Relaxed structures: NbS2

In a sheet of NbS2, one S atom in 24 was replaced by P, As or Se. All runs used one cell of 36 atoms, in which the atoms and the in-plane lattice relaxed.

A sheet of NbS2, relaxed in r2SCAN:
36
Lattice="10.1832 5.8793 0 -10.1832 5.8793 0 0 0 16.106" pbc="T T F"
S 1.452 1.008 6.533
S -3.64 3.948 6.533
S -0.246 3.948 6.533
S 3.149 3.948 6.533
S 6.543 3.948 6.533
S -5.337 6.887 6.533
S -1.943 6.887 6.533
S 1.452 6.887 6.533
S 4.846 6.887 6.533
S 8.24 6.887 6.533
S -0.246 9.827 6.533
S 3.149 9.827 6.533
Nb -1.943 2.968 8.052
Nb 1.452 2.968 8.052
Nb 4.846 2.968 8.052
Nb -7.034 5.907 8.052
Nb -3.64 5.907 8.052
Nb -0.246 5.907 8.052
Nb 3.149 5.907 8.052
Nb 6.543 5.907 8.052
Nb 9.938 5.907 8.052
Nb -1.943 8.847 8.052
Nb 1.452 8.847 8.052
Nb 4.846 8.847 8.052
S -0.246 1.988 9.572
S 3.149 1.988 9.572
S -5.337 4.927 9.572
S -1.943 4.927 9.572
S 1.452 4.927 9.572
S 4.846 4.927 9.572
S 8.24 4.927 9.572
S -3.64 7.867 9.572
S -0.246 7.867 9.572
S 3.149 7.867 9.572
S 6.543 7.867 9.572
S 1.452 10.807 9.572

P substituting for S in a sheet of NbS2, 1 in 24, relaxed in r2SCAN:
36
Lattice="10.2363 5.9099 0 -10.2363 5.9099 0 0 0 16.106" pbc="T T F"
S 6.489 3.961 6.507
S -5.315 6.85 6.507
S 4.821 6.85 6.507
S -1.915 7.003 6.507
S 1.421 7.003 6.507
S 3.254 9.871 6.507
S 1.494 0.993 6.569
S -3.636 3.955 6.559
S -0.247 4.008 6.569
S 3.142 3.955 6.559
S 8.249 6.903 6.569
S -0.247 9.905 6.559
Nb -0.247 0.152 8.035
Nb 4.698 2.753 8.021
Nb -1.845 2.921 8.035
Nb 1.352 2.921 8.035
Nb -3.373 5.903 8.021
Nb 2.879 5.903 8.021
Nb 5.045 8.663 8.021
Nb -2.065 9.159 8.021
Nb 1.572 9.159 8.021
Nb -6.89 5.833 8.124
Nb 6.396 5.833 8.124
Nb -0.247 6.147 8.124
S -5.253 4.888 9.53
S 4.759 4.888 9.53
S -3.659 7.908 9.474
S 3.165 7.908 9.474
S -0.247 8.037 9.53
S 3.127 1.934 9.609
S -1.878 4.952 9.609
S 1.384 4.952 9.609
S 8.247 5.018 9.609
S 6.615 7.844 9.609
S 1.496 10.928 9.609
P -0.247 1.998 9.664

P substituting for S in a sheet of NbS2, 1 in 24, relaxed in PBEsol:
36
Lattice="9.9935 5.7698 0 -9.9935 5.7698 0 0 0 16.106" pbc="T T F"
S 1.433 0.984 6.511
S -3.56 3.867 6.512
S -0.241 3.884 6.511
S 3.078 3.867 6.512
S 6.41 3.87 6.515
S -5.229 6.751 6.515
S -1.904 6.77 6.515
S 1.422 6.77 6.515
S 4.747 6.751 6.515
S 8.078 6.754 6.511
S 3.101 9.64 6.515
S -0.241 9.658 6.512
Nb 4.733 2.897 8.049
Nb -3.547 5.786 8.049
Nb 3.065 5.786 8.049
Nb -1.909 8.709 8.049
Nb 1.427 8.709 8.049
Nb 4.778 8.666 8.049
Nb -1.871 2.892 8.054
Nb 1.389 2.892 8.054
Nb -6.888 5.788 8.056
Nb -0.241 5.815 8.056
Nb 6.406 5.788 8.056
Nb 9.753 5.838 8.054
S 3.086 1.938 9.594
P -0.241 1.951 9.639
S -5.225 4.828 9.583
S -1.893 4.838 9.594
S 1.411 4.838 9.594
S 4.743 4.828 9.583
S 8.078 4.846 9.594
S -3.572 7.721 9.575
S -0.241 7.736 9.583
S 3.09 7.721 9.575
S 6.426 7.708 9.594
S 1.433 10.616 9.594

As substituting for S in a sheet of NbS2, 1 in 24, relaxed in r2SCAN:
36
Lattice="10.2278 5.905 0 -10.2278 5.905 0 0 0 16.106" pbc="T T F"
S 6.47 3.959 6.514
S -5.318 6.846 6.514
S 4.804 6.846 6.514
S -1.924 7.004 6.514
S 1.41 7.004 6.514
S 3.244 9.864 6.514
S 1.486 0.994 6.574
S -3.637 3.951 6.556
S -0.257 4.012 6.574
S 3.123 3.951 6.556
S 8.228 6.899 6.574
S -0.257 9.907 6.556
Nb 4.683 2.758 8.027
Nb -1.867 2.929 8.028
Nb 1.353 2.929 8.028
Nb -3.384 5.899 8.027
Nb 2.87 5.899 8.027
Nb 9.971 6.046 8.028
Nb 5.031 8.663 8.027
Nb -2.07 9.152 8.027
Nb 1.556 9.152 8.027
Nb -6.9 5.835 8.126
Nb 6.386 5.835 8.126
Nb -0.257 6.139 8.126
S -5.262 4.889 9.535
S 4.748 4.889 9.535
S -3.666 7.905 9.48
S 3.152 7.905 9.48
S -0.257 8.031 9.535
S 3.11 1.935 9.614
S -1.884 4.949 9.614
S 1.37 4.949 9.614
S 8.231 5.021 9.614
S 6.603 7.84 9.614
S 1.483 10.926 9.614
As -0.257 2 9.848

As substituting for S in a sheet of NbS2, 1 in 24, relaxed in PBEsol:
36
Lattice="9.9835 5.764 0 -9.9835 5.764 0 0 0 16.106" pbc="T T F"
S 1.446 0.972 6.535
S -3.557 3.861 6.51
S -0.251 3.911 6.535
S 3.055 3.861 6.51
S 6.349 3.852 6.507
S -5.197 6.718 6.507
S 4.695 6.718 6.507
S 8.036 6.736 6.535
S -1.905 6.814 6.507
S 1.403 6.814 6.507
S 3.132 9.616 6.507
S -0.251 9.662 6.51
Nb -1.877 2.891 8.024
Nb 1.375 2.891 8.024
Nb 9.733 5.839 8.024
Nb 4.649 2.806 8.056
Nb -6.8 5.733 8.073
Nb 6.298 5.733 8.073
Nb -3.44 5.768 8.056
Nb 2.938 5.768 8.056
Nb -0.251 5.918 8.073
Nb 4.833 8.57 8.056
Nb -1.961 8.81 8.056
Nb 1.46 8.81 8.056
S 3.041 1.906 9.615
S -5.183 4.8 9.577
S -1.857 4.826 9.615
S 1.355 4.826 9.615
S 4.682 4.8 9.577
S 8.047 4.888 9.615
S -3.579 7.716 9.563
S 3.077 7.716 9.563
S 6.441 7.67 9.615
S -0.251 7.784 9.577
S 1.435 10.652 9.615
As -0.251 1.952 9.846

Se substituting for S in a sheet of NbS2, 1 in 24, relaxed in r2SCAN:
36
Lattice="10.2414 5.9129 0 -10.2414 5.9129 0 0 0 16.106" pbc="T T F"
S 6.476 3.962 6.496
S -5.309 6.84 6.496
S 4.815 6.84 6.496
S -1.908 7.021 6.496
S 1.415 7.021 6.496
S 3.271 9.875 6.496
S 1.498 0.992 6.576
S -3.61 3.941 6.555
S 3.116 3.941 6.555
S -0.247 4.014 6.576
S 8.249 6.904 6.576
S -0.247 9.942 6.555
Nb 4.666 2.739 8.004
Nb -3.344 5.884 8.004
Nb 2.851 5.884 8.004
Nb 5.082 8.652 8.004
Nb -2.062 9.2 8.004
Nb 1.568 9.2 8.004
Nb -0.247 0.207 8.052
Nb -1.799 2.895 8.052
Nb 1.305 2.895 8.052
Nb -6.88 5.829 8.12
Nb 6.386 5.829 8.12
Nb -0.247 6.166 8.12
S -3.661 7.912 9.43
S 3.167 7.912 9.43
S -5.243 4.884 9.519
S 4.749 4.884 9.519
S -0.247 8.056 9.519
S 3.138 1.925 9.61
S -1.876 4.968 9.61
S 1.382 4.968 9.61
S 8.238 5.017 9.61
S 6.609 7.838 9.61
S 1.509 10.93 9.61
Se -0.247 1.999 9.898

Se substituting for S in a sheet of NbS2, 1 in 24, relaxed in PBEsol:
36
Lattice="9.9907 5.7681 0 -9.9907 5.7681 0 0 0 16.106" pbc="T T F"
S 1.421 0.991 6.529
S -3.561 3.867 6.505
S -0.241 3.869 6.529
S 3.08 3.867 6.505
S 6.41 3.872 6.501
S -5.23 6.749 6.501
S 4.748 6.749 6.501
S -1.902 6.766 6.501
S 1.42 6.766 6.501
S 8.088 6.759 6.529
S 3.099 9.64 6.501
S -0.241 9.652 6.505
Nb 4.735 2.891 8.042
Nb -6.88 5.783 8.045
Nb -3.543 5.789 8.042
Nb -0.241 5.821 8.045
Nb 3.062 5.789 8.042
Nb 6.398 5.783 8.045
Nb -1.914 8.707 8.042
Nb 1.433 8.707 8.042
Nb 4.774 8.659 8.042
Nb -1.91 2.914 8.059
Nb 1.428 2.914 8.059
Nb 9.75 5.791 8.059
S 3.099 1.94 9.591
S -5.225 4.828 9.575
S -1.902 4.848 9.591
S 1.42 4.848 9.591
S 4.743 4.828 9.575
S 8.07 4.831 9.591
S -3.571 7.718 9.574
S -0.241 7.732 9.575
S 3.089 7.718 9.574
S 6.41 7.708 9.591
S 1.439 10.599 9.591
Se -0.241 1.95 9.794
